Sc2AlF9 (P-3m1)

Sc2AlF9 was modelled from AlF3 (P321) by replacing 66.7% of the Al by Sc in an ordered pattern.

How was it computed?
The geometry is from r2SCAN (our DFT code, 500 eV cutoff) under symmetry constraints. Single-point runs followed with G0W0@HSE06 (VASP) and the hybrid HSE06 (VASP). Values from PBEsol (our DFT code) follow a separate relaxation.

Computing times, on virtual CPUs of a shared AMD EPYC server
Method | k-points | One run
r2SCAN (our DFT code) | 5×5×4 | 31 s on 1 CPU
PBEsol (our DFT code) | 5×5×4 | 15 s on 1 CPU
r2SCAN+D3(BJ)-ATM (our DFT code) | 5×5×4 | 11 s on 1 CPU
HSE06 (VASP) | 3×3×2 | not given
DD-r2SCANH (our DFT code) | 3×3×2 | 48 s on 1 CPU
G0W0@HSE06 (VASP) | 3×3×2 | not given
evGW0@r2SCAN (VASP) | 3×3×2 | not given
G0W0+BSE (VASP) | 4×4×3 | not given
One run is the wall time to compute the 12-atom cell from scratch, at fixed geometry with those k-points, plus any analysis of its bands, orbitals and charges, which differs between methods. One run of DD-r2SCANH (our DFT code) leaves out the run for its permittivity. The time of a method with +BSE in its name includes its semilocal bands and screening, but not the run whose gap it borrows.

The G0W0@HSE06 gap is rough, as its basis and k-mesh aren't fully converged.

Where are the atoms?
The crystal is trigonal, P-3m1 (No. 164), with a = 5.485 Å, c = 6.750 Å. Its sites are F 3f (0, 1/2, 1/2), 6i (0.1561, 0.3122, 0.153); Sc 2d (1/3, 2/3, 0.319); Al 1a (0, 0, 0). Sc has 6 F at 2.00 to 2.02 Å; Al has 6 F at 1.81 Å.

What does the calculation predict?
Property | Method and value
Band gap (eV) | r2SCAN gives 7.14, G0W0@HSE06 gives 12.08, PBEsol gives 6.44, HSE06 gives 9.01
Formation energy (eV/atom) | r2SCAN gives −4.132, PBEsol gives −3.837
Volume per atom (Å³) | r2SCAN gives 14.65, PBEsol gives 14.63
Mean static permittivity | r2SCAN gives 6.4, PBEsol gives 6.9
Bulk modulus (GPa) | PBEsol gives 105
Mean electronic permittivity | r2SCAN gives 2.05, PBEsol gives 2.16

In r2SCAN the gap is nearly direct in this ordered cell; the valence edge is mainly F p; the conduction edge is mainly Sc d. The self-consistent evGW0@r2SCAN in the program VASP gives a band gap of 11.93 eV. Excitons were added by the Bethe-Salpeter equation (G0W0+BSE, in VASP), on PBEsol bands moved rigidly to the gap of G0W0@HSE06. A supercell's folded zone can make an indirect gap and its exciton count as direct. In tests, such excitons' binding energies lay up to 35% above those of published calculations. The ions are held still. In a polar crystal their screening weakens the real binding, at times severalfold if it is well under 1 eV. The equation's k-mesh and limited bands can put its refractive index 5% off, or 10% near the absorption edge. Too narrow a borrowed gap puts the excitons too low by as much, and an index too high. In G0W0+BSE, the lowest direct exciton's binding energy is 2.79 eV, the lowest bright exciton's energy is 9.46 eV and the mean refractive index at 589 nm is 1.40. The binding energy counts from the smallest direct gap, and that exciton is dark or weak.

What is known of its stability?
At 0 K, r2SCAN finds no imaginary vibration at the zone centre.